Relaxed structures: NbS2

In NbS2, one Nb atom in 8 was replaced by Mg or Mn. All runs used one cell of 24 atoms, in which the atoms and the lattice relaxed.

Mg substituting for Nb in NbS2 (P63/mmc), 1 in 8, relaxed in r2SCAN+rVV10:
{"group": "P-6m2", "cell": {"a": 6.729, "c": 11.927}, "sites": [["Mg", "1a", 0, 0, 0], ["Nb", "1b", 0, 0, 0.5], ["Nb", "3j", 0.0154, 0.5077, 0], ["Nb", "3k", 0.5052, 0.0104, 0.5], ["S", "2h", "1/3", "2/3", 0.3741], ["S", "2i", "2/3", "1/3", 0.1264], ["S", "6n", 0.1722, 0.3445, 0.1326], ["S", "6n", 0.3307, 0.1654, 0.3694]]}

Mg substituting for Nb in NbS2 (P63/mmc), 1 in 8, relaxed in rVV10:
{"group": "P-6m2", "cell": {"a": 6.804, "c": 11.876}, "sites": [["Mg", "1a", 0, 0, 0], ["Nb", "1b", 0, 0, 0.5], ["Nb", "3j", 0.0152, 0.5076, 0], ["Nb", "3k", 0.5045, 0.009, 0.5], ["S", "2h", "1/3", "2/3", 0.3717], ["S", "2i", "2/3", "1/3", 0.1284], ["S", "6n", 0.1719, 0.3439, 0.1345], ["S", "6n", 0.3313, 0.1656, 0.3674]]}

Mn substituting for Nb in NbS2 (P63/mmc), 1 in 8, spin-polarized, relaxed in r2SCAN+rVV10:
{"group": "P-6m2", "cell": {"a": 6.654, "c": 12.058}, "sites": [["Mn", "1a", 0, 0, 0], ["Nb", "1b", 0, 0, 0.5], ["Nb", "3j", 0.5015, 0.003, 0], ["Nb", "3k", 0.5001, 0.0003, 0.5], ["S", "2h", "1/3", "2/3", 0.37], ["S", "2i", "2/3", "1/3", 0.1303], ["S", "6n", 0.1608, 0.3216, 0.1241], ["S", "6n", 0.3333, 0.1667, 0.3706]]}

Mn substituting for Nb in NbS2 (P63/mmc), 1 in 8, spin-polarized, relaxed in rVV10:
{"group": "P-6m2", "cell": {"a": 6.698, "c": 11.979}, "sites": [["Mn", "1a", 0, 0, 0], ["Nb", "1b", 0, 0, 0.5], ["Nb", "3j", 0.5024, 0.0049, 0], ["Nb", "3k", 0, 0.5, 0.5], ["S", "2h", "1/3", "2/3", 0.3674], ["S", "2i", "2/3", "1/3", 0.1332], ["S", "6n", 0.1599, 0.3197, 0.1256], ["S", "6n", 0.3332, 0.1666, 0.3682]]}
